HfZr3Ti2N6 (P-3m1)

The starting structure is that of ZrN (Fm-3m), with 1/6 of the Zr replaced by Hf and 1/3 of the Zr replaced by Ti in one ordered arrangement.

Method
VASP relaxed the cell in PBEsol, with PBE PAW potentials (N, Ti_sv, Zr_sv, Hf_pv), a 520 eV cutoff, Gaussian smearing of 0.1 eV. A copy was also relaxed with the machine-learned potential SevenNet-l3i5.

Computing times, on virtual CPUs of a shared server
Method | k-points | One run
PBEsol (VASP) | 13×13×2 | 4.3 min on 2 CPUs
LAK (VASP) | 13×13×2 | 10 min on 2 CPUs
SevenNet-l3i5 | n/a | 1.5 s on 1 CPU
One run is the wall time to compute the 12-atom cell from scratch, at fixed geometry with those k-points, plus any analysis of its bands, orbitals and charges, which differs between methods.

The density of states is a broadened average over interpolated bands, and can be 20% or more from the value at the Fermi level itself. The k-mesh alone can make changes of about 3% in the density of states, so its trend here is hardly resolved.

Properties
Formation energy (eV/atom): PBEsol gives −1.932, SevenNet-l3i5 gives −1.712
Volume per atom (Å³): PBEsol gives 10.91, SevenNet-l3i5 gives 11.30
Bulk modulus (GPa): SevenNet-l3i5 gives 253
Density of states within 0.4 eV of E_F (states/eV per atom): PBEsol gives 0.34

It has no band gap in PBEsol, and the states at the Fermi level are mainly Ti d and Zr d.

Stability
At 0 K, SevenNet-l3i5 finds no imaginary vibration in a supercell of 48 atoms.

Structure
The crystal is trigonal (P-3m1). Its primitive cell in extended XYZ format, in Å:
12
Lattice="1.5693 2.7182 0 1.5693 -2.7182 0 0 0 -15.345" pbc="T T T"
N 1.569 0.906 -6.391
N 1.569 -0.906 -8.954
N 0 0 -11.672
N 1.569 0.906 -14.01
N 1.569 -0.906 -1.334
N 0 0 -3.673
Ti 1.569 -0.906 -12.828
Ti 1.569 0.906 -2.517
Zr 1.569 0.906 -10.337
Zr 0 0 0
Zr 1.569 -0.906 -5.008
Hf 0 0 -7.672